Relaxed structures: SnSi4C3Ge2

One point defect at a time was put into SnSi4C3Ge2: Si vacancy (site 3 of 4); Ge vacancy (3-fold site); Si-on-Ge antisite (3-fold site). The perfect cell has 30 atoms. Its lattice was held, and the atoms relaxed.

SnSi4C3Ge2 (P3m1), relaxed in r2SCAN (VASP):
{"group": "P3m1", "cell": {"a": 3.488, "c": 14.609}, "sites": [["C", "1a", 0, 0, 0.0318], ["C", "1a", 0, 0, 0.466], ["C", "1b", "1/3", "2/3", 0.8645], ["Ge", "1b", "1/3", "2/3", 0.2335], ["Ge", "1c", "2/3", "1/3", 0.6651], ["Si", "1a", 0, 0, 0.1625], ["Si", "1a", 0, 0, 0.5939], ["Si", "1b", "1/3", "2/3", 0.9937], ["Si", "1c", "2/3", "1/3", 0.8269], ["Sn", "1b", "1/3", "2/3", 0.4121]]}

SnSi4C3Ge2 (P3m1), relaxed in PBE (GPAW):
{"group": "P3m1", "cell": {"a": 3.506, "c": 14.797}, "sites": [["C", "1a", 0, 0, 0.0305], ["C", "1a", 0, 0, 0.4659], ["C", "1c", "2/3", "1/3", 0.8648], ["Ge", "1b", "1/3", "2/3", 0.6668], ["Ge", "1c", "2/3", "1/3", 0.2337], ["Si", "1a", 0, 0, 0.1598], ["Si", "1a", 0, 0, 0.5932], ["Si", "1b", "1/3", "2/3", 0.8293], ["Si", "1c", "2/3", "1/3", 0.9934], ["Sn", "1c", "2/3", "1/3", 0.4126]]}

A neutral Si vacancy (site 3 of 4) in SnSi4C3Ge2 (P3m1), 30-atom cell, relaxed in r2SCAN (VASP):
{"group": "P31m", "cell": {"a": 6.041, "c": 14.609}, "sites": [["C", "1a", 0, 0, 0.1481], ["C", "2b", "1/3", "2/3", 0.1348], ["C", "3c", 0, 0.5421, 0.9609], ["C", "3c", 0, 0.674, 0.5353], ["Ge", "1a", 0, 0, 0.788], ["Ge", "2b", "1/3", "2/3", 0.7586], ["Ge", "3c", 0, 0.3412, 0.3312], ["Si", "2b", "1/3", "2/3", 0.0055], ["Si", "3c", 0, 0.321, 0.1665], ["Si", "3c", 0, 0.6401, 0.8447], ["Si", "3c", 0, 0.6755, 0.4085], ["Sn", "1a", 0, 0, 0.6004], ["Sn", "2b", "1/3", "2/3", 0.5839]]}

A neutral Si vacancy (site 3 of 4) in SnSi4C3Ge2 (P3m1), 30-atom cell, relaxed in PBE (GPAW):
{"group": "P31m", "cell": {"a": 6.073, "c": 14.797}, "sites": [["C", "1a", 0, 0, 0.1482], ["C", "2b", "1/3", "2/3", 0.1343], ["C", "3c", 0, 0.5377, 0.9613], ["C", "3c", 0, 0.6747, 0.5357], ["Ge", "1a", 0, 0, 0.7882], ["Ge", "2b", "1/3", "2/3", 0.7578], ["Ge", "3c", 0, 0.3431, 0.3303], ["Si", "2b", "1/3", "2/3", 0.0054], ["Si", "3c", 0, 0.3209, 0.1653], ["Si", "3c", 0, 0.6385, 0.8463], ["Si", "3c", 0, 0.6773, 0.4094], ["Sn", "1a", 0, 0, 0.6008], ["Sn", "2b", "1/3", "2/3", 0.5831]]}

A neutral Ge vacancy (3-fold site) in SnSi4C3Ge2 (P3m1), 30-atom cell, relaxed in r2SCAN (VASP):
{"group": "P31m", "cell": {"a": 6.041, "c": 14.609}, "sites": [["C", "1a", 0, 0, 0.1364], ["C", "2b", "1/3", "2/3", 0.1314], ["C", "3c", 0, 0.6714, 0.5354], ["C", "3c", 0, 0.6757, 0.9646], ["Ge", "2b", "1/3", "2/3", 0.7696], ["Ge", "3c", 0, 0.3369, 0.3342], ["Si", "1a", 0, 0, 0.0079], ["Si", "2b", "1/3", "2/3", 0.0002], ["Si", "3c", 0, 0.3345, 0.1715], ["Si", "3c", 0, 0.6708, 0.4103], ["Si", "3c", 0, 0.743, 0.8343], ["Sn", "1a", 0, 0, 0.6088], ["Sn", "2b", "1/3", "2/3", 0.5886]]}

A neutral Ge vacancy (3-fold site) in SnSi4C3Ge2 (P3m1), 30-atom cell, relaxed in PBE (GPAW):
{"group": "P31m", "cell": {"a": 6.073, "c": 14.797}, "sites": [["C", "1a", 0, 0, 0.1355], ["C", "2b", "1/3", "2/3", 0.1302], ["C", "3c", 0, 0.6718, 0.5362], ["C", "3c", 0, 0.6758, 0.9646], ["Ge", "2b", "1/3", "2/3", 0.7706], ["Ge", "3c", 0, 0.3379, 0.3333], ["Si", "1a", 0, 0, 0.0072], ["Si", "2b", "1/3", "2/3", 0.9991], ["Si", "3c", 0, 0.3347, 0.1697], ["Si", "3c", 0, 0.6716, 0.4118], ["Si", "3c", 0, 0.748, 0.8351], ["Sn", "1a", 0, 0, 0.6102], ["Sn", "2b", "1/3", "2/3", 0.5893]]}

A neutral Si-on-Ge antisite (3-fold site) in SnSi4C3Ge2 (P3m1), 30-atom cell, relaxed in r2SCAN (VASP):
{"group": "P31m", "cell": {"a": 6.041, "c": 14.609}, "sites": [["C", "1a", 0, 0, 0.1354], ["C", "2b", "1/3", "2/3", 0.1351], ["C", "3c", 0, 0.6667, 0.9678], ["C", "3c", 0, 0.6677, 0.5344], ["Ge", "2b", "1/3", "2/3", 0.7662], ["Ge", "3c", 0, 0.3339, 0.335], ["Si", "1a", 0, 0, 0.006], ["Si", "1a", 0, 0, 0.7685], ["Si", "2b", "1/3", "2/3", 0.0058], ["Si", "3c", 0, 0.3335, 0.173], ["Si", "3c", 0, 0.6675, 0.4065], ["Si", "3c", 0, 0.6706, 0.8368], ["Sn", "1a", 0, 0, 0.5903], ["Sn", "2b", "1/3", "2/3", 0.5878]]}

A neutral Si-on-Ge antisite (3-fold site) in SnSi4C3Ge2 (P3m1), 30-atom cell, relaxed in PBE (GPAW):
{"group": "P31m", "cell": {"a": 6.073, "c": 14.797}, "sites": [["C", "1a", 0, 0, 0.1349], ["C", "2b", "1/3", "2/3", 0.1345], ["C", "3c", 0, 0.6669, 0.9686], ["C", "3c", 0, 0.668, 0.5348], ["Ge", "2b", "1/3", "2/3", 0.7662], ["Ge", "3c", 0, 0.3342, 0.3336], ["Si", "1a", 0, 0, 0.006], ["Si", "1a", 0, 0, 0.7688], ["Si", "2b", "1/3", "2/3", 0.0056], ["Si", "3c", 0, 0.3335, 0.1708], ["Si", "3c", 0, 0.6678, 0.4075], ["Si", "3c", 0, 0.6718, 0.8386], ["Sn", "1a", 0, 0, 0.5907], ["Sn", "2b", "1/3", "2/3", 0.5877]]}
